Relaxed structures: In2Ga3P5

A uniaxial stress strained In2Ga3P5 along [010]. Positive strain is tensile. Indices refer to the conventional cell of the ordered crystal (Cm). On the cubic axes of the simpler crystal in which Ga and In aren't told apart, [010] is of the type <110>. The atoms and the rest of the lattice relaxed, so that the only stress is the imposed one.

In2Ga3P5 (Cm), -2.4% uniaxial strain along [010], relaxed in HSE06 (VASP):
{"group": "Cm", "cell": {"a": 13.217, "b": 3.879, "c": 9.813, "beta": 118.76}, "sites": [["Ga", "2a", 0.0067, 0, 0.013], ["Ga", "2a", 0.0939, 0.5, 0.389], ["Ga", "2a", 0.2995, 0.5, 0.2012], ["In", "2a", 0.205, 0, 0.8048], ["In", "2a", 0.3983, 0, 0.5991], ["P", "2a", 0.0999, 0.5, 0.6331], ["P", "2a", 0.201, 0, 0.0611], ["P", "2a", 0.2861, 0.5, 0.433], ["P", "2a", 0.4148, 0, 0.8681], ["P", "2a", 0.4947, 0.5, 0.2476]]}

In2Ga3P5 (Cm), -2.4% uniaxial strain along [010], relaxed in PBEsol (VASP):
{"group": "Cm", "cell": {"a": 13.162, "b": 3.866, "c": 9.774, "beta": 118.75}, "sites": [["Ga", "2a", 0.0069, 0, 0.0135], ["Ga", "2a", 0.0937, 0.5, 0.3885], ["Ga", "2a", 0.2996, 0.5, 0.2011], ["In", "2a", 0.2051, 0, 0.8049], ["In", "2a", 0.3982, 0, 0.5993], ["P", "2a", 0.0999, 0.5, 0.6324], ["P", "2a", 0.201, 0, 0.0615], ["P", "2a", 0.2857, 0.5, 0.4324], ["P", "2a", 0.4154, 0, 0.8689], ["P", "2a", 0.4945, 0.5, 0.2475]]}

In2Ga3P5 (Cm), -2.4% uniaxial strain along [010], relaxed in r2SCAN (VASP):
{"group": "Cm", "cell": {"a": 13.204, "b": 3.877, "c": 9.806, "beta": 118.74}, "sites": [["Ga", "2a", 0.0071, 0, 0.0137], ["Ga", "2a", 0.0936, 0.5, 0.3884], ["Ga", "2a", 0.2995, 0.5, 0.2012], ["In", "2a", 0.2051, 0, 0.8048], ["In", "2a", 0.3981, 0, 0.5992], ["P", "2a", 0.0999, 0.5, 0.6322], ["P", "2a", 0.2011, 0, 0.0616], ["P", "2a", 0.2856, 0.5, 0.4324], ["P", "2a", 0.4155, 0, 0.8691], ["P", "2a", 0.4945, 0.5, 0.2475]]}

In2Ga3P5 (Cm), -1.2% uniaxial strain along [010], relaxed in HSE06 (VASP):
{"group": "Cm", "cell": {"a": 13.202, "b": 3.926, "c": 9.794, "beta": 118.99}, "sites": [["Ga", "2a", 0.0065, 0, 0.0126], ["Ga", "2a", 0.0936, 0.5, 0.3887], ["Ga", "2a", 0.2992, 0.5, 0.2007], ["In", "2a", 0.2046, 0, 0.804], ["In", "2a", 0.3977, 0, 0.5984], ["P", "2a", 0.1002, 0.5, 0.6337], ["P", "2a", 0.2014, 0, 0.0616], ["P", "2a", 0.2865, 0.5, 0.4335], ["P", "2a", 0.4152, 0, 0.8687], ["P", "2a", 0.4951, 0.5, 0.2481]]}

In2Ga3P5 (Cm), -1.2% uniaxial strain along [010], relaxed in PBEsol (VASP):
{"group": "Cm", "cell": {"a": 13.145, "b": 3.913, "c": 9.753, "beta": 119.0}, "sites": [["Ga", "2a", 0.0067, 0, 0.013], ["Ga", "2a", 0.0933, 0.5, 0.388], ["Ga", "2a", 0.2993, 0.5, 0.2006], ["In", "2a", 0.2047, 0, 0.8041], ["In", "2a", 0.3976, 0, 0.5986], ["P", "2a", 0.1002, 0.5, 0.633], ["P", "2a", 0.2015, 0, 0.062], ["P", "2a", 0.2861, 0.5, 0.433], ["P", "2a", 0.4158, 0, 0.8695], ["P", "2a", 0.4949, 0.5, 0.248]]}

In2Ga3P5 (Cm), -1.2% uniaxial strain along [010], relaxed in r2SCAN (VASP):
{"group": "Cm", "cell": {"a": 13.188, "b": 3.925, "c": 9.787, "beta": 118.99}, "sites": [["Ga", "2a", 0.0068, 0, 0.0133], ["Ga", "2a", 0.0933, 0.5, 0.388], ["Ga", "2a", 0.2992, 0.5, 0.2007], ["In", "2a", 0.2047, 0, 0.804], ["In", "2a", 0.3976, 0, 0.5985], ["P", "2a", 0.1002, 0.5, 0.6329], ["P", "2a", 0.2015, 0, 0.062], ["P", "2a", 0.286, 0.5, 0.4329], ["P", "2a", 0.4159, 0, 0.8697], ["P", "2a", 0.4948, 0.5, 0.248]]}

In2Ga3P5 (Cm), +1.2% uniaxial strain along [010], relaxed in HSE06 (VASP):
{"group": "Cm", "cell": {"a": 13.17, "b": 4.022, "c": 9.753, "beta": 119.5}, "sites": [["Ga", "2a", 0.0061, 0, 0.0118], ["Ga", "2a", 0.093, 0.5, 0.388], ["Ga", "2a", 0.2987, 0.5, 0.1998], ["In", "2a", 0.2037, 0, 0.8025], ["In", "2a", 0.3966, 0, 0.5971], ["P", "2a", 0.1009, 0.5, 0.6349], ["P", "2a", 0.2021, 0, 0.0625], ["P", "2a", 0.2872, 0.5, 0.4346], ["P", "2a", 0.4159, 0, 0.8699], ["P", "2a", 0.4957, 0.5, 0.249]]}

In2Ga3P5 (Cm), +1.2% uniaxial strain along [010], relaxed in PBEsol (VASP):
{"group": "Cm", "cell": {"a": 13.114, "b": 4.008, "c": 9.712, "beta": 119.54}, "sites": [["Ga", "2a", 0.2012, 0, 0.8004], ["Ga", "2a", 0.4074, 0, 0.6127], ["Ga", "2a", 0.4937, 0.5, 0.9878], ["In", "2a", 0.1036, 0.5, 0.4028], ["In", "2a", 0.2962, 0.5, 0.1973], ["P", "2a", 0.0045, 0, 0.751], ["P", "2a", 0.0834, 0.5, 0.1293], ["P", "2a", 0.2132, 0, 0.566], ["P", "2a", 0.2978, 0.5, 0.937], ["P", "2a", 0.3992, 0, 0.3657]]}

In2Ga3P5 (Cm), +1.2% uniaxial strain along [010], relaxed in r2SCAN (VASP):
{"group": "Cm", "cell": {"a": 13.158, "b": 4.02, "c": 9.748, "beta": 119.51}, "sites": [["Ga", "2a", 0.2013, 0, 0.8001], ["Ga", "2a", 0.4073, 0, 0.6125], ["Ga", "2a", 0.4936, 0.5, 0.9877], ["In", "2a", 0.1035, 0.5, 0.4029], ["In", "2a", 0.2962, 0.5, 0.1973], ["P", "2a", 0.0045, 0, 0.7511], ["P", "2a", 0.0834, 0.5, 0.1293], ["P", "2a", 0.2133, 0, 0.5661], ["P", "2a", 0.2978, 0.5, 0.937], ["P", "2a", 0.3991, 0, 0.3658]]}

In2Ga3P5 (Cm), +2.4% uniaxial strain along [010], relaxed in HSE06 (VASP):
{"group": "Cm", "cell": {"a": 13.154, "b": 4.069, "c": 9.733, "beta": 119.77}, "sites": [["Ga", "2a", 0.006, 0, 0.0114], ["Ga", "2a", 0.0927, 0.5, 0.3877], ["Ga", "2a", 0.2985, 0.5, 0.1993], ["In", "2a", 0.2033, 0, 0.8018], ["In", "2a", 0.3961, 0, 0.5964], ["P", "2a", 0.1012, 0.5, 0.6355], ["P", "2a", 0.2024, 0, 0.0629], ["P", "2a", 0.2876, 0.5, 0.4351], ["P", "2a", 0.4163, 0, 0.8704], ["P", "2a", 0.496, 0.5, 0.2494]]}

In2Ga3P5 (Cm), +2.4% uniaxial strain along [010], relaxed in PBEsol (VASP):
{"group": "Cm", "cell": {"a": 13.099, "b": 4.056, "c": 9.691, "beta": 119.82}, "sites": [["Ga", "2a", 0.2015, 0, 0.8009], ["Ga", "2a", 0.4077, 0, 0.6131], ["Ga", "2a", 0.4938, 0.5, 0.9882], ["In", "2a", 0.1041, 0.5, 0.4035], ["In", "2a", 0.2966, 0.5, 0.1981], ["P", "2a", 0.0041, 0, 0.7506], ["P", "2a", 0.083, 0.5, 0.1286], ["P", "2a", 0.2129, 0, 0.5655], ["P", "2a", 0.2974, 0.5, 0.9365], ["P", "2a", 0.3989, 0, 0.3651]]}

In2Ga3P5 (Cm), +2.4% uniaxial strain along [010], relaxed in r2SCAN (VASP):
{"group": "Cm", "cell": {"a": 13.144, "b": 4.068, "c": 9.728, "beta": 119.78}, "sites": [["Ga", "2a", 0.2015, 0, 0.8006], ["Ga", "2a", 0.4076, 0, 0.6128], ["Ga", "2a", 0.4937, 0.5, 0.9881], ["In", "2a", 0.1041, 0.5, 0.4036], ["In", "2a", 0.2965, 0.5, 0.1981], ["P", "2a", 0.0042, 0, 0.7507], ["P", "2a", 0.0831, 0.5, 0.1288], ["P", "2a", 0.213, 0, 0.5656], ["P", "2a", 0.2975, 0.5, 0.9366], ["P", "2a", 0.3989, 0, 0.3652]]}

In2Ga3P5 (Cm), +2.4% uniaxial strain along [010], other dimensions held, relaxed in HSE06 (VASP):
{"group": "Cm", "cell": {"a": 13.185, "b": 4.069, "c": 9.773, "beta": 119.24}, "sites": [["Ga", "2a", 0.0059, 0, 0.0113], ["Ga", "2a", 0.0929, 0.5, 0.388], ["Ga", "2a", 0.2985, 0.5, 0.1995], ["In", "2a", 0.2033, 0, 0.8018], ["In", "2a", 0.3961, 0, 0.5964], ["P", "2a", 0.1011, 0.5, 0.6356], ["P", "2a", 0.2024, 0, 0.0628], ["P", "2a", 0.2877, 0.5, 0.4351], ["P", "2a", 0.416, 0, 0.87], ["P", "2a", 0.4961, 0.5, 0.2494]]}

In2Ga3P5 (Cm), +2.4% uniaxial strain along [010], other dimensions held, relaxed in PBEsol (VASP):
{"group": "Cm", "cell": {"a": 13.129, "b": 4.056, "c": 9.732, "beta": 119.26}, "sites": [["Ga", "2a", 0.2014, 0, 0.8007], ["Ga", "2a", 0.4075, 0, 0.6128], ["Ga", "2a", 0.4939, 0.5, 0.9883], ["In", "2a", 0.1041, 0.5, 0.4035], ["In", "2a", 0.2966, 0.5, 0.1981], ["P", "2a", 0.0041, 0, 0.7505], ["P", "2a", 0.0833, 0.5, 0.129], ["P", "2a", 0.2128, 0, 0.5654], ["P", "2a", 0.2975, 0.5, 0.9367], ["P", "2a", 0.3989, 0, 0.365]]}

In2Ga3P5 (Cm), +2.4% uniaxial strain along [010], other dimensions held, relaxed in r2SCAN (VASP):
{"group": "Cm", "cell": {"a": 13.174, "b": 4.068, "c": 9.768, "beta": 119.24}, "sites": [["Ga", "2a", 0.2014, 0, 0.8004], ["Ga", "2a", 0.4074, 0, 0.6126], ["Ga", "2a", 0.4937, 0.5, 0.9882], ["In", "2a", 0.104, 0.5, 0.4036], ["In", "2a", 0.2966, 0.5, 0.1981], ["P", "2a", 0.0042, 0, 0.7507], ["P", "2a", 0.0833, 0.5, 0.1291], ["P", "2a", 0.2129, 0, 0.5655], ["P", "2a", 0.2975, 0.5, 0.9367], ["P", "2a", 0.3989, 0, 0.3652]]}
